Relaxed structures: RuNiAl6

One point defect at a time was put into RuNiAl6: Al vacancy (next to 3 Ru); Ni-on-Al antisite (next to 7 Al, 1 Ni and 3 Ru). The perfect cell has 32 atoms. Its lattice was held, and the atoms relaxed.

A neutral Al vacancy (next to 3 Ru) in RuNiAl6 (P-6m2), 32-atom cell, relaxed in LDA (VASP):
{"group": "P-6m2", "cell": {"a": 8.354, "c": 7.622}, "sites": [["Al", "1a", 0, 0, 0], ["Al", "2h", "1/3", "2/3", 0.1764], ["Al", "2i", "2/3", "1/3", 0.3308], ["Al", "3j", 0.0028, 0.5014, 0], ["Al", "3k", 0.0015, 0.5007, 0.5], ["Al", "6n", 0.1602, 0.3204, 0.33], ["Al", "6n", 0.3355, 0.1678, 0.1718], ["Ni", "1e", "2/3", "1/3", 0], ["Ni", "3j", 0.1656, 0.3313, 0], ["Ru", "1d", "1/3", "2/3", 0.5], ["Ru", "3k", 0.3306, 0.1653, 0.5]]}

A neutral Ni-on-Al antisite (next to 7 Al, 1 Ni and 3 Ru) in RuNiAl6 (P-6m2), 32-atom cell, relaxed in LDA (VASP):
{"group": "P3m1", "cell": {"a": 8.354, "c": 7.622}, "sites": [["Al", "1a", 0, 0, 0.3442], ["Al", "1b", "1/3", "2/3", 0.479], ["Al", "1b", "1/3", "2/3", 0.9714], ["Al", "1c", "2/3", "1/3", 0.1715], ["Al", "1c", "2/3", "1/3", 0.8267], ["Al", "3d", 0.0125, 0.5063, 0.6765], ["Al", "3d", 0.1476, 0.2952, 0.8149], ["Al", "3d", 0.1686, 0.3372, 0.165], ["Al", "3d", 0.3245, 0.1622, 0.5248], ["Al", "3d", 0.3335, 0.1668, 0.0035], ["Al", "3d", 0.5033, 0.0065, 0.3297], ["Ni", "1a", 0, 0, 0.0194], ["Ni", "1a", 0, 0, 0.6698], ["Ni", "3d", 0.5013, 0.0025, 0.0003], ["Ru", "1c", "2/3", "1/3", 0.5034], ["Ru", "3d", 0.1704, 0.3408, 0.4903]]}
